Relaxed structures: La2FeIr4Ge3

In La2FeIr4Ge3, every Ge atom was replaced by Si, Ga, Sn or Pb. Each began in the structure of La2FeIr4Ge3, and the atoms and the lattice relaxed within its symmetry.

La2FeIr4Ge3 (P-4m2), spin-polarized, not the ground state, relaxed in HSE06:
{"group": "P-4m2", "cell": {"a": 4.225, "c": 10.312}, "sites": [["Fe", "1a", 0, 0, 0], ["Ge", "1b", 0.5, 0.5, 0], ["Ge", "2g", 0, 0.5, 0.6278], ["Ir", "1c", 0.5, 0.5, 0.5], ["Ir", "1d", 0, 0, 0.5], ["Ir", "2g", 0, 0.5, 0.8677], ["La", "2g", 0, 0.5, 0.2459]]}

La2FeIr4Si3 (P-4m2), spin-polarized, not the ground state, relaxed in r2SCAN:
{"group": "P-4m2", "cell": {"a": 4.18, "c": 10.092}, "sites": [["Fe", "1a", 0, 0, 0], ["Ir", "1c", 0.5, 0.5, 0.5], ["Ir", "1d", 0, 0, 0.5], ["Ir", "2g", 0, 0.5, 0.8677], ["La", "2g", 0, 0.5, 0.2446], ["Si", "1b", 0.5, 0.5, 0], ["Si", "2g", 0, 0.5, 0.625]]}

La2FeIr4Si3 (P-4m2), spin-polarized, not the ground state, relaxed in HSE06:
{"group": "P-4m2", "cell": {"a": 4.171, "c": 10.077}, "sites": [["Fe", "1a", 0, 0, 0], ["Ir", "1c", 0.5, 0.5, 0.5], ["Ir", "1d", 0, 0, 0.5], ["Ir", "2g", 0, 0.5, 0.8663], ["La", "2g", 0, 0.5, 0.2453], ["Si", "1b", 0.5, 0.5, 0], ["Si", "2g", 0, 0.5, 0.6245]]}

La2FeIr4Ga3 (P-4m2), spin-polarized, not the ground state, relaxed in r2SCAN:
{"group": "P-4m2", "cell": {"a": 4.262, "c": 10.32}, "sites": [["Fe", "1a", 0, 0, 0], ["Ga", "1b", 0.5, 0.5, 0], ["Ga", "2g", 0, 0.5, 0.6244], ["Ir", "1c", 0.5, 0.5, 0.5], ["Ir", "1d", 0, 0, 0.5], ["Ir", "2g", 0, 0.5, 0.8691], ["La", "2g", 0, 0.5, 0.2582]]}

La2FeIr4Ga3 (P-4m2), spin-polarized, not the ground state, relaxed in HSE06:
{"group": "P-4m2", "cell": {"a": 4.269, "c": 10.312}, "sites": [["Fe", "1a", 0, 0, 0], ["Ga", "1b", 0.5, 0.5, 0], ["Ga", "2g", 0, 0.5, 0.6231], ["Ir", "1c", 0.5, 0.5, 0.5], ["Ir", "1d", 0, 0, 0.5], ["Ir", "2g", 0, 0.5, 0.8682], ["La", "2g", 0, 0.5, 0.2616]]}

La2FeIr4Sn3 (P-4m2), spin-polarized, relaxed in r2SCAN:
{"group": "P-4m2", "cell": {"a": 4.387, "c": 10.952}, "sites": [["Fe", "1a", 0, 0, 0], ["Ir", "1c", 0.5, 0.5, 0.5], ["Ir", "1d", 0, 0, 0.5], ["Ir", "2g", 0, 0.5, 0.8704], ["La", "2g", 0, 0.5, 0.2439], ["Sn", "1b", 0.5, 0.5, 0], ["Sn", "2g", 0, 0.5, 0.6317]]}

La2FeIr4Sn3 (P-4m2), spin-polarized, relaxed in HSE06:
{"group": "P-4m2", "cell": {"a": 4.384, "c": 10.914}, "sites": [["Fe", "1a", 0, 0, 0], ["Ir", "1c", 0.5, 0.5, 0.5], ["Ir", "1d", 0, 0, 0.5], ["Ir", "2g", 0, 0.5, 0.8696], ["La", "2g", 0, 0.5, 0.2453], ["Sn", "1b", 0.5, 0.5, 0], ["Sn", "2g", 0, 0.5, 0.6311]]}

La2FeIr4Pb3 (P-4m2), spin-polarized, unstable to distortion according to a learned potential, relaxed in r2SCAN:
{"group": "P-4m2", "cell": {"a": 4.411, "c": 11.363}, "sites": [["Fe", "1a", 0, 0, 0], ["Ir", "1c", 0.5, 0.5, 0.5], ["Ir", "1d", 0, 0, 0.5], ["Ir", "2g", 0, 0.5, 0.8698], ["La", "2g", 0, 0.5, 0.2417], ["Pb", "1b", 0.5, 0.5, 0], ["Pb", "2g", 0, 0.5, 0.6344]]}

La2FeIr4Pb3 (P-4m2), spin-polarized, unstable to distortion according to a learned potential, relaxed in HSE06:
{"group": "P-4m2", "cell": {"a": 4.412, "c": 11.288}, "sites": [["Fe", "1a", 0, 0, 0], ["Ir", "1c", 0.5, 0.5, 0.5], ["Ir", "1d", 0, 0, 0.5], ["Ir", "2g", 0, 0.5, 0.8691], ["La", "2g", 0, 0.5, 0.2437], ["Pb", "1b", 0.5, 0.5, 0], ["Pb", "2g", 0, 0.5, 0.6335]]}

La2FeIr4Sn3 (P-4m2), held on the lattice of La2FeIr4Ge3, spin-polarized, relaxed in PBEsol:
{"group": "P-4m2", "cell": {"a": 4.193, "c": 10.256}, "sites": [["Fe", "1a", 0, 0, 0], ["Ir", "1c", 0.5, 0.5, 0.5], ["Ir", "1d", 0, 0, 0.5], ["Ir", "2g", 0, 0.5, 0.8733], ["La", "2g", 0, 0.5, 0.2438], ["Sn", "1b", 0.5, 0.5, 0], ["Sn", "2g", 0, 0.5, 0.6359]]}

La2FeIr4Sn3 (P-4m2), held on the lattice of La2FeIr4Ge3, spin-polarized, relaxed in r2SCAN:
{"group": "P-4m2", "cell": {"a": 4.233, "c": 10.321}, "sites": [["Fe", "1a", 0, 0, 0], ["Ir", "1c", 0.5, 0.5, 0.5], ["Ir", "1d", 0, 0, 0.5], ["Ir", "2g", 0, 0.5, 0.8725], ["La", "2g", 0, 0.5, 0.2445], ["Sn", "1b", 0.5, 0.5, 0], ["Sn", "2g", 0, 0.5, 0.6346]]}

La2FeIr4Sn3 (P-4m2), held on the lattice of La2FeIr4Ge3, spin-polarized, relaxed in HSE06 (doubtful):
{"group": "P-4m2", "cell": {"a": 4.226, "c": 10.312}, "sites": [["Fe", "1a", 0, 0, 0], ["Ir", "1c", 0.5, 0.5, 0.5], ["Ir", "1d", 0, 0, 0.5], ["Ir", "2g", 0, 0.5, 0.8716], ["La", "2g", 0, 0.5, 0.2454], ["Sn", "1b", 0.5, 0.5, 0], ["Sn", "2g", 0, 0.5, 0.6341]]}
